Relaxed structures: CdZnSSe

In CdZnSSe, one S atom in 8 was replaced by N, P or Cl. All runs used one cell of 32 atoms, in which the atoms and the lattice relaxed.

CdZnSSe (Pmm2), relaxed in PBE (CP2K):
{"group": "Pmm2", "cell": {"a": 4.085, "b": 4.135, "c": 5.894}, "sites": [["Cd", "1a", 0, 0, 0.0134], ["S", "1b", 0, 0.5, 0.273], ["Se", "1c", 0.5, 0, 0.725], ["Zn", "1d", 0.5, 0.5, 0.4886]]}

N substituting for S in CdZnSSe (Pmm2), 1 in 8, relaxed in PBEsol (VASP):
{"group": "Fmm2", "cell": {"a": 15.724, "b": 16.09, "c": 11.533}, "sites": [["Cd", "8c", 0, 0.1076, 0.5999], ["Cd", "8c", 0, 0.1272, 0.1182], ["Cd", "16e", 0.25, 0.1235, 0.619], ["N", "4a", 0, 0, 0.4866], ["S", "4a", 0, 0, 0.9897], ["S", "8b", 0.25, 0.25, 0.4889], ["S", "8c", 0, 0.2464, 0.491], ["S", "8d", 0.2447, 0, 0.4865], ["Se", "16e", 0.1207, 0.1244, 0.7601], ["Se", "16e", 0.1245, 0.1221, 0.2668], ["Zn", "8d", 0.1043, 0, 0.3966], ["Zn", "8d", 0.1275, 0, 0.8808], ["Zn", "16e", 0.1239, 0.2499, 0.3791]]}

N substituting for S in CdZnSSe (Pmm2), 1 in 8, relaxed in PBE (CP2K):
{"group": "Fmm2", "cell": {"a": 16.035, "b": 16.414, "c": 11.748}, "sites": [["Cd", "8c", 0, 0.1075, 0.6], ["Cd", "8c", 0, 0.1273, 0.1183], ["Cd", "16e", 0.2499, 0.1236, 0.119], ["N", "4a", 0, 0, 0.487], ["S", "4a", 0, 0, 0.99], ["S", "8b", 0.25, 0.25, 0.489], ["S", "8c", 0, 0.2465, 0.4909], ["S", "8d", 0.245, 0, 0.4873], ["Se", "16e", 0.121, 0.1243, 0.7599], ["Se", "16e", 0.1243, 0.1224, 0.2665], ["Zn", "8d", 0.1039, 0, 0.3967], ["Zn", "8d", 0.1275, 0, 0.8807], ["Zn", "16e", 0.1237, 0.25, 0.379]]}

P substituting for S in CdZnSSe (Pmm2), 1 in 8, relaxed in PBEsol (VASP):
{"group": "Fmm2", "cell": {"a": 15.98, "b": 16.211, "c": 11.617}, "sites": [["Cd", "8c", 0, 0.1215, 0.6145], ["Cd", "8c", 0, 0.1248, 0.12], ["Cd", "16e", 0.2487, 0.1248, 0.6175], ["P", "4a", 0, 0, 0.4861], ["S", "4a", 0, 0, 0.9894], ["S", "8b", 0.25, 0.25, 0.4882], ["S", "8c", 0, 0.2493, 0.9894], ["S", "8d", 0.2488, 0, 0.9877], ["Se", "16e", 0.1241, 0.1255, 0.7631], ["Se", "16e", 0.1263, 0.1251, 0.2624], ["Zn", "8d", 0.124, 0, 0.3837], ["Zn", "8d", 0.1242, 0, 0.8804], ["Zn", "16e", 0.1245, 0.2496, 0.3812]]}

P substituting for S in CdZnSSe (Pmm2), 1 in 8, relaxed in PBE (CP2K):
{"group": "Fmm2", "cell": {"a": 16.308, "b": 16.547, "c": 11.819}, "sites": [["Cd", "8c", 0, 0.1219, 0.6145], ["Cd", "8c", 0, 0.1249, 0.1198], ["Cd", "16e", 0.249, 0.1248, 0.6176], ["P", "4a", 0, 0, 0.4872], ["S", "4a", 0, 0, 0.9895], ["S", "8b", 0.25, 0.25, 0.4885], ["S", "8c", 0, 0.2492, 0.9892], ["S", "8d", 0.2489, 0, 0.9881], ["Se", "16e", 0.1243, 0.1253, 0.7627], ["Se", "16e", 0.1261, 0.1251, 0.2622], ["Zn", "8d", 0.1234, 0, 0.3844], ["Zn", "8d", 0.1244, 0, 0.8805], ["Zn", "16e", 0.1247, 0.2498, 0.3808]]}

Cl substituting for S in CdZnSSe (Pmm2), 1 in 8, relaxed in PBEsol (VASP):
{"group": "Fmm2", "cell": {"a": 16.224, "b": 16.304, "c": 11.63}, "sites": [["Cd", "8c", 0, 0.124, 0.1169], ["Cd", "8c", 0, 0.1344, 0.6264], ["Cd", "16e", 0.2487, 0.1264, 0.1186], ["Cl", "4a", 0, 0, 0.4883], ["S", "4a", 0, 0, 0.9872], ["S", "8b", 0.25, 0.25, 0.4877], ["S", "8c", 0, 0.2492, 0.9862], ["S", "8d", 0.246, 0, 0.9909], ["Se", "16e", 0.1239, 0.126, 0.2631], ["Se", "16e", 0.1266, 0.1245, 0.7625], ["Zn", "8d", 0.1232, 0, 0.8813], ["Zn", "8d", 0.1408, 0, 0.3701], ["Zn", "16e", 0.1259, 0.2491, 0.8822]]}

Cl substituting for S in CdZnSSe (Pmm2), 1 in 8, relaxed in r2SCAN (VASP):
{"group": "Fmm2", "cell": {"a": 16.329, "b": 16.405, "c": 11.723}, "sites": [["Cd", "8c", 0, 0.1242, 0.1177], ["Cd", "8c", 0, 0.1343, 0.6259], ["Cd", "16e", 0.2489, 0.1264, 0.1188], ["Cl", "4a", 0, 0, 0.4887], ["S", "4a", 0, 0, 0.9877], ["S", "8b", 0.25, 0.25, 0.4876], ["S", "8c", 0, 0.2491, 0.9858], ["S", "8d", 0.2457, 0, 0.9903], ["Se", "16e", 0.1241, 0.126, 0.2637], ["Se", "16e", 0.1263, 0.1243, 0.7626], ["Zn", "8d", 0.1226, 0, 0.8815], ["Zn", "8d", 0.1424, 0, 0.3685], ["Zn", "16e", 0.1261, 0.2486, 0.8822]]}

Cl substituting for S in CdZnSSe (Pmm2), 1 in 8, relaxed in PBE (CP2K):
{"group": "Fmm2", "cell": {"a": 16.577, "b": 16.635, "c": 11.841}, "sites": [["Cd", "8c", 0, 0.1236, 0.1175], ["Cd", "8c", 0, 0.1346, 0.6269], ["Cd", "16e", 0.249, 0.1266, 0.1186], ["Cl", "4a", 0, 0, 0.4914], ["S", "4a", 0, 0, 0.9874], ["S", "8b", 0.25, 0.25, 0.488], ["S", "8c", 0, 0.249, 0.987], ["S", "8d", 0.2452, 0, 0.9909], ["Se", "16e", 0.1243, 0.1258, 0.2627], ["Se", "16e", 0.1264, 0.1248, 0.7621], ["Zn", "8d", 0.1226, 0, 0.8806], ["Zn", "8d", 0.1439, 0, 0.368], ["Zn", "16e", 0.1258, 0.2492, 0.8825]]}
